Cubic AgRu7 from first principles

This crystal was modelled from AgAl7 (Fm-3m) by replacing Al by Ru.

Method
The geometry is from r2SCAN (VASP, 500 eV cutoff) under symmetry constraints. Single-point runs followed with RPA@r2SCAN (VASP). Values from the machine-learned potential MACE-MPA-0 follow a separate relaxation.

Computing times, on virtual CPUs of a shared Intel Xeon server
Method | k-points | One run
r2SCAN (VASP) | 8×8×8 | not given
r2SCAN (GPAW) | 8×8×8 | 1.7 min on 6 CPUs
revTPSS (VASP) | 8×8×8 | not given
RPA@r2SCAN (VASP) | n/a | not given
MACE-MPA-0 | n/a | under 1 s on 1 CPU
One run is the wall time to compute the 8-atom cell from scratch, at fixed geometry with those k-points, plus any analysis of its bands, orbitals and charges, which differs between methods. The RPA's time for a cell covers about twenty starts of its program, on the primitive cell and several k-meshes, which count as one run.

The RPA's numerical error is about 5 meV per atom in a crystal with a clear gap and 15 in one without, or at times three times that, so it doesn't resolve smaller differences. The density of states is a broadened average over interpolated bands, and can be 20% or more from the value at the Fermi level itself.

Properties
Property | Method and value
Formation energy (eV/atom) | r2SCAN gives 0.394, RPA@r2SCAN gives 0.369, MACE-MPA-0 gives 0.385
Volume per atom (Å³) | r2SCAN gives 13.95, MACE-MPA-0 gives 14.24
Bulk modulus (GPa) | MACE-MPA-0 gives 278
Density of states at E_F (states/eV per atom) | r2SCAN gives 1.21
Shear modulus (GPa) | MACE-MPA-0 gives 148
Debye temperature from elasticity (K) | MACE-MPA-0 gives 482

It has no band gap in r2SCAN, and the states at the Fermi level are mainly Ru d. With 10×10×10 k-points in place of 8×8×8, r2SCAN gives a density of states at E_F of 1.31 states/eV per atom. The hybrid HSE06 in the program VASP has no result, as it failed a test of convergence.

Stability
At 0 K, MACE-MPA-0 finds it unstable, with imaginary vibration at the zone centre (down to 32i cm⁻¹). In r2SCAN it is unstable against its elements.

Structure
The crystal is cubic (Fm-3m). Its primitive cell in POSCAR format:
AgRu7
1.0
0 3.8213 3.8213
3.8213 0 3.8213
3.8213 3.8213 0
Ru Ag
7 1
Direct
0.5 0.5 0.5
0.5 0 0
0.5 0 0.5
0 0.5 0.5
0 0.5 0
0.5 0.5 0
0 0 0.5
0 0 0